Computed properties of Ti4Cu3Hg (I4/mmm)

Ti4Cu3Hg was derived from TiHg (P4/mmm) by replacing 75% of the Hg by Cu in an ordered pattern.

r2SCAN: meta-GGA DFT (our DFT code), gave the structure
HSE06: hybrid DFT (our DFT code), relaxed for itself
PBEsol: plane-wave DFT (our DFT code), relaxed for itself
MACE-MPA-0: machine-learned potential, relaxed for itself

Computing times, on virtual CPUs of a shared AMD EPYC server
Method | k-points | One run
r2SCAN (our DFT code) | 8×8×8 | 48 s on 1 CPU
PBEsol (our DFT code) | 8×8×8 | 35 s on 1 CPU
HSE06 (our DFT code) | 7×7×7 | 37 s on 8 CPUs
RPA@PBEsol (VASP) | n/a | not given
MACE-MPA-0 | n/a | under 1 s on 1 CPU
One run is the wall time to compute the 8-atom cell from scratch, at fixed geometry with those k-points, plus any analysis of its bands, orbitals and charges, which differs between methods. The RPA's time for a cell covers about twenty starts of its program, on the primitive cell and several k-meshes, which count as one run.

HSE06 tends to make a metal's bands too wide and its moments too large, so a GGA is often nearer to measurement. The density of states is a broadened average over interpolated bands, and can be 20% or more from the value at the Fermi level itself.

The crystal is tetragonal (I4/mmm). Its primitive cell in extended XYZ format, in Å:
8
Lattice="2.745 2.745 4.0101 -2.745 2.745 -4.0101 -2.745 -2.745 4.0101" pbc="T T T"
Ti 0 0 0
Ti -2.745 0 0
Ti 0 0 4.01
Ti 0 2.745 0
Cu 1.372 1.372 2.005
Cu -1.372 1.372 2.005
Cu -1.372 -1.372 2.005
Hg -1.372 1.372 -2.005

At 0 K, HSE06 finds it unstable against strain. Its r2SCAN energy of mixing from TiHg and TiCu in the P4/mmm structure is +59 meV/atom. The RPA's numerical error is about 5 meV per atom in a crystal with a clear gap and 15 in one without (40 in a magnetic metal), or at times three times that, so it doesn't resolve smaller differences. In RPA@PBEsol (VASP), at the r2SCAN geometry and so with some strain energy, this crystal's formation energy from the elements is −0.016 eV/atom, and its energy of mixing from TiHg and TiCu in the P4/mmm structure is 45.6 meV/atom.

Property | r2SCAN | HSE06 | PBEsol | MACE-MPA-0
Formation energy (eV/atom) | −0.003 | 0.073 | −0.045 | −0.003
Volume per atom (Å³) | 15.11 | 15.35 | 14.74 | 15.57
Bulk modulus (GPa) | n/a | n/a | 136 | 114
Density of states within 0.4 eV of E_F (states/eV per atom) | 1.11 | 0.88 | 1.12 | n/a
Shear modulus (GPa) | n/a | n/a | 29 | 36

It has no band gap in r2SCAN, and the states at the Fermi level are mainly Ti d. It has none in HSE06 either.